Relaxed structures: Pd

Films of Pd with (001) faces were cut to different thicknesses. Each has the bulk's composition, and bare surfaces. The in-plane lattice was held at the bulk's, and all atoms relaxed.

The (001) surface of Pd (Fm-3m), 7.8 Å film, relaxed in r2SCAN:
4
Lattice="2.7629 0 0 0 2.7629 0 0 0 18.8609" pbc="T T F"
Pd 1.381 1.381 6.536
Pd 0 0 8.462
Pd 1.381 1.381 10.399
Pd 0 0 12.325

The (001) surface of Pd (Fm-3m), 9.8 Å film, relaxed in r2SCAN:
5
Lattice="2.7629 0 0 0 2.7629 0 0 0 20.8146" pbc="T T F"
Pd 1.381 1.381 6.535
Pd 0 0 8.462
Pd 1.381 1.381 10.407
Pd 0 0 12.352
Pd 1.381 1.381 14.28
